Cubic RuRh2Al from first principles

This crystal was derived from RuCu2Al (F-43m; itself made from Cu3Al by substitution) by replacing Cu by Rh.

PBEsol: plane-wave DFT (our DFT code), gave the structure
MACE-MPA-0: machine-learned potential, relaxed for itself
r2SCAN: meta-GGA DFT (our DFT code), relaxed for itself

Computing times, on virtual CPUs of a shared Intel Xeon (Granite Rapids) server
Method | k-points | One run
PBEsol (our DFT code) | 12×12×12 | 2.3 min on 1 CPU
r2SCAN (our DFT code) | 12×12×12 | 2.1 min on 1 CPU
MACE-MPA-0 | n/a | under 1 s on 1 CPU
One run is the wall time to compute the 4-atom cell from scratch, at fixed geometry with those k-points, plus any analysis of its bands, orbitals and charges, which differs between methods.

A machine-learned potential finds that this structure, once disturbed, distorts and gains at least 140 meV per atom. PBEsol: This metal's phonons change too much with the k-mesh or smearing to give. The plasma energy is the unscreened one, from the bands' slopes on the Fermi surface, which was sampled on a fine grid of its own, and not on the k-mesh. It is not the plasmon's energy, which is shifted by transitions between bands. Among metals that have been measured, Drude fits to optical data mostly come within 10% of such values for simple and noble metals. They are up to about 40% lower for transition metals and their compounds, and lower still for strongly correlated ones. The spins were started parallel, and another order may lie lower.

The crystal is cubic (F-43m). Its primitive cell in fractional coordinates:
a, b, c = 4.259, 4.259, 4.259 Å; α, β, γ = 60°, 60°, 60°
Al 0 0 0
Rh 0.5 0.5 0.5
Rh 0.25 0.25 0.25
Ru 0.75 0.75 0.75

At 0 K, PBEsol finds a vibration that is very soft or unstable.

Property | PBEsol | MACE-MPA-0 | r2SCAN
Formation energy (eV/atom) | −0.170 | −0.221 | n/a
Spin moment per atom (μB) | 0.03 | n/a | 0.22
Volume per atom (Å³) | 13.66 | 14.05 | n/a
Drude plasma energy (mean over directions), in eV | 3.28 | n/a | n/a

It has no band gap in PBEsol, and the states at the Fermi level are mainly Rh d and Ru d. In ABINIT, PBEsol gives a spin moment per atom of 0.09 μB.